Crystal record: Sn3GeTe3Se (R3m)

Sn3GeTe3Se was derived from GeTe (R3m) by replacing 75% of the Ge by Sn in an ordered pattern, then replacing 25% of the Te by Se in an ordered pattern.

The geometry is from PBEsol (VASP, 500 eV cutoff) under symmetry constraints. Values from the machine-learned potential PET-OMat-S follow a separate relaxation.

Computing times, on virtual CPUs of a shared server
Method | k-points | One run
PBEsol (VASP) | 4×4×4 | 86 s on 1 CPU
PET-OMat-S | n/a | under 1 s on 1 CPU
One run is the wall time to compute the 8-atom cell from scratch, at fixed geometry with those k-points, plus any analysis of its bands, orbitals and charges, which differs between methods.

Formation energy (eV/atom): PBEsol gives −0.256, PET-OMat-S gives −0.273
Volume per atom (Å³): PBEsol gives 28.95, PET-OMat-S gives 31.59
Bulk modulus (GPa): PET-OMat-S gives 28

It has no band gap in PBEsol.

At 0 K, PET-OMat-S finds no imaginary vibration in a supercell of 64 atoms. Its PBEsol energy of mixing from Sn3GeTe4 and Sn3GeSe4 in the R3m structure is +8 meV/atom.

The crystal is trigonal (R3m). Its primitive cell in extended XYZ format, in Å:
8
Lattice="0 5 3.5661 -4.3301 2.5 -3.5661 -4.3301 -2.5 3.5661" pbc="T T T"
Ge -4.33 2.5 -3.522
Sn -4.33 0.106 -0.034
Sn -6.403 3.697 -0.034
Sn -2.257 3.697 -0.034
Se -4.33 2.5 1.566
Te -4.33 -0.042 5.141
Te -6.531 3.771 5.141
Te -2.129 3.771 5.141

Sn has 2 Se at 2.88 to 3.27 and 4 Te at 3.04 to 3.12 Å; Ge has 6 Te at 2.90 to 3.26 Å.